Relaxed structures: WMoSTe3

In WMoSTe3, one S atom in 6 (next to 3 Mo) was replaced by P, Br or Sb. All runs used one cell of 36 atoms, in which the atoms and the lattice relaxed.

WMoSTe3 (P3m1), relaxed in rVV10 (our DFT code):
{"group": "P3m1", "cell": {"a": 3.496, "c": 27.68}, "sites": [["Mo", "1b", "1/3", "2/3", 0.1307], ["Mo", "1b", "1/3", "2/3", 0.6065], ["S", "1b", "1/3", "2/3", 0.4461], ["S", "1c", "2/3", "1/3", 0.5541], ["Te", "1b", "1/3", "2/3", 0.3251], ["Te", "1b", "1/3", "2/3", 0.8017], ["Te", "1b", "1/3", "2/3", 0.9369], ["Te", "1c", "2/3", "1/3", 0.0634], ["Te", "1c", "2/3", "1/3", 0.198], ["Te", "1c", "2/3", "1/3", 0.6747], ["W", "1c", "2/3", "1/3", 0.3935], ["W", "1c", "2/3", "1/3", 0.8693]]}

WMoSTe3 (P3m1), relaxed in vdW-DF3-opt2 (Quantum ESPRESSO):
{"group": "P3m1", "cell": {"a": 3.444, "c": 27.32}, "sites": [["Mo", "1b", "1/3", "2/3", 0.1306], ["Mo", "1b", "1/3", "2/3", 0.607], ["S", "1b", "1/3", "2/3", 0.4461], ["S", "1c", "2/3", "1/3", 0.5542], ["Te", "1b", "1/3", "2/3", 0.3239], ["Te", "1b", "1/3", "2/3", 0.8011], ["Te", "1b", "1/3", "2/3", 0.9378], ["Te", "1c", "2/3", "1/3", 0.0626], ["Te", "1c", "2/3", "1/3", 0.1985], ["Te", "1c", "2/3", "1/3", 0.6759], ["W", "1c", "2/3", "1/3", 0.3931], ["W", "1c", "2/3", "1/3", 0.8694]]}

P substituting for S (next to 3 Mo) in WMoSTe3 (P3m1), 1 in 6, spin-polarized, relaxed in r2SCAN+rVV10 (our DFT code):
{"group": "P31m", "cell": {"a": 5.975, "c": 27.515}, "sites": [["Mo", "3c", 0, 0.3333, 0.8694], ["Mo", "3c", 0, 0.3362, 0.3939], ["P", "1a", 0, 0, 0.4434], ["S", "2b", "1/3", "2/3", 0.4453], ["S", "3c", 0, 0.3327, 0.5543], ["Te", "1a", 0, 0, 0.327], ["Te", "1a", 0, 0, 0.803], ["Te", "1a", 0, 0, 0.936], ["Te", "2b", "1/3", "2/3", 0.3255], ["Te", "2b", "1/3", "2/3", 0.803], ["Te", "2b", "1/3", "2/3", 0.936], ["Te", "3c", 0, 0.3332, 0.1975], ["Te", "3c", 0, 0.3334, 0.0641], ["Te", "3c", 0, 0.3335, 0.674], ["W", "1a", 0, 0, 0.1307], ["W", "1a", 0, 0, 0.6066], ["W", "2b", "1/3", "2/3", 0.1308], ["W", "2b", "1/3", "2/3", 0.6064]]}

P substituting for S (next to 3 Mo) in WMoSTe3 (P3m1), 1 in 6, spin-polarized, relaxed in rVV10 (our DFT code):
{"group": "P31m", "cell": {"a": 6.07, "c": 27.606}, "sites": [["Mo", "3c", 0, 0.6645, 0.6057], ["Mo", "3c", 0, 0.6667, 0.1308], ["P", "1a", 0, 0, 0.5559], ["S", "2b", "1/3", "2/3", 0.5541], ["S", "3c", 0, 0.6672, 0.4464], ["Te", "1a", 0, 0, 0.0634], ["Te", "1a", 0, 0, 0.1982], ["Te", "1a", 0, 0, 0.6737], ["Te", "2b", "1/3", "2/3", 0.0634], ["Te", "2b", "1/3", "2/3", 0.1982], ["Te", "2b", "1/3", "2/3", 0.6751], ["Te", "3c", 0, 0.6665, 0.3253], ["Te", "3c", 0, 0.6666, 0.9367], ["Te", "3c", 0, 0.6668, 0.8013], ["W", "1a", 0, 0, 0.3937], ["W", "1a", 0, 0, 0.8691], ["W", "2b", "1/3", "2/3", 0.3938], ["W", "2b", "1/3", "2/3", 0.869]]}

Br substituting for S (next to 3 Mo) in WMoSTe3 (P3m1), 1 in 6, spin-polarized, relaxed in r2SCAN+rVV10 (our DFT code):
{"group": "P31m", "cell": {"a": 5.984, "c": 27.649}, "sites": [["Br", "1a", 0, 0, 0.4495], ["Mo", "3c", 0, 0.3334, 0.87], ["Mo", "3c", 0, 0.3571, 0.3905], ["S", "2b", "1/3", "2/3", 0.4425], ["S", "3c", 0, 0.3339, 0.5569], ["Te", "1a", 0, 0, 0.3281], ["Te", "1a", 0, 0, 0.804], ["Te", "1a", 0, 0, 0.9362], ["Te", "2b", "1/3", "2/3", 0.3211], ["Te", "2b", "1/3", "2/3", 0.804], ["Te", "2b", "1/3", "2/3", 0.9362], ["Te", "3c", 0, 0.3328, 0.1961], ["Te", "3c", 0, 0.3333, 0.6759], ["Te", "3c", 0, 0.3335, 0.0635], ["W", "1a", 0, 0, 0.1297], ["W", "1a", 0, 0, 0.6088], ["W", "2b", "1/3", "2/3", 0.1299], ["W", "2b", "1/3", "2/3", 0.6089]]}

Br substituting for S (next to 3 Mo) in WMoSTe3 (P3m1), 1 in 6, spin-polarized, relaxed in rVV10 (our DFT code):
{"group": "P31m", "cell": {"a": 6.075, "c": 27.733}, "sites": [["Br", "1a", 0, 0, 0.5493], ["Mo", "3c", 0, 0.6395, 0.6088], ["Mo", "3c", 0, 0.6666, 0.1303], ["S", "2b", "1/3", "2/3", 0.556], ["S", "3c", 0, 0.6661, 0.4442], ["Te", "1a", 0, 0, 0.0631], ["Te", "1a", 0, 0, 0.1972], ["Te", "1a", 0, 0, 0.6717], ["Te", "2b", "1/3", "2/3", 0.0631], ["Te", "2b", "1/3", "2/3", 0.1973], ["Te", "2b", "1/3", "2/3", 0.6797], ["Te", "3c", 0, 0.6664, 0.9374], ["Te", "3c", 0, 0.6667, 0.3236], ["Te", "3c", 0, 0.6674, 0.8027], ["W", "1a", 0, 0, 0.3918], ["W", "1a", 0, 0, 0.8702], ["W", "2b", "1/3", "2/3", 0.3918], ["W", "2b", "1/3", "2/3", 0.87]]}

Sb substituting for S (next to 3 Mo) in WMoSTe3 (P3m1), 1 in 6, relaxed in r2SCAN+rVV10 (our DFT code):
{"group": "P31m", "cell": {"a": 6.001, "c": 27.627}, "sites": [["Mo", "3c", 0, 0.3332, 0.8697], ["Mo", "3c", 0, 0.3761, 0.3909], ["S", "2b", "1/3", "2/3", 0.4449], ["S", "3c", 0, 0.3317, 0.5566], ["Sb", "1a", 0, 0, 0.4492], ["Te", "1a", 0, 0, 0.3346], ["Te", "1a", 0, 0, 0.8037], ["Te", "1a", 0, 0, 0.9358], ["Te", "2b", "1/3", "2/3", 0.3201], ["Te", "2b", "1/3", "2/3", 0.8038], ["Te", "2b", "1/3", "2/3", 0.9358], ["Te", "3c", 0, 0.3322, 0.1955], ["Te", "3c", 0, 0.3337, 0.0631], ["Te", "3c", 0, 0.3341, 0.6756], ["W", "1a", 0, 0, 0.129], ["W", "1a", 0, 0, 0.6089], ["W", "2b", "1/3", "2/3", 0.1294], ["W", "2b", "1/3", "2/3", 0.6084]]}

Sb substituting for S (next to 3 Mo) in WMoSTe3 (P3m1), 1 in 6, relaxed in rVV10 (our DFT code):
{"group": "P31m", "cell": {"a": 6.096, "c": 27.737}, "sites": [["Mo", "3c", 0, 0.6218, 0.609], ["Mo", "3c", 0, 0.6668, 0.1304], ["S", "2b", "1/3", "2/3", 0.5544], ["S", "3c", 0, 0.6684, 0.4438], ["Sb", "1a", 0, 0, 0.5501], ["Te", "1a", 0, 0, 0.0635], ["Te", "1a", 0, 0, 0.1972], ["Te", "1a", 0, 0, 0.6657], ["Te", "2b", "1/3", "2/3", 0.0635], ["Te", "2b", "1/3", "2/3", 0.1972], ["Te", "2b", "1/3", "2/3", 0.681], ["Te", "3c", 0, 0.6658, 0.3236], ["Te", "3c", 0, 0.6662, 0.9378], ["Te", "3c", 0, 0.668, 0.8035], ["W", "1a", 0, 0, 0.3912], ["W", "1a", 0, 0, 0.871], ["W", "2b", "1/3", "2/3", 0.3918], ["W", "2b", "1/3", "2/3", 0.8706]]}

Sb substituting for S (next to 3 Mo) in WMoSTe3 (P3m1), 1 in 6, relaxed in vdW-DF3-opt2 (Quantum ESPRESSO):
{"group": "P31m", "cell": {"a": 6.004, "c": 27.366}, "sites": [["Mo", "3c", 0, 0.3332, 0.8695], ["Mo", "3c", 0, 0.3802, 0.391], ["S", "2b", "1/3", "2/3", 0.4461], ["S", "3c", 0, 0.3314, 0.5559], ["Sb", "1a", 0, 0, 0.4497], ["Te", "1a", 0, 0, 0.3341], ["Te", "1a", 0, 0, 0.8021], ["Te", "1a", 0, 0, 0.9372], ["Te", "2b", "1/3", "2/3", 0.3181], ["Te", "2b", "1/3", "2/3", 0.8021], ["Te", "2b", "1/3", "2/3", 0.9371], ["Te", "3c", 0, 0.3318, 0.1971], ["Te", "3c", 0, 0.3339, 0.0613], ["Te", "3c", 0, 0.3342, 0.6774], ["W", "1a", 0, 0, 0.1289], ["W", "1a", 0, 0, 0.6091], ["W", "2b", "1/3", "2/3", 0.1293], ["W", "2b", "1/3", "2/3", 0.6084]]}
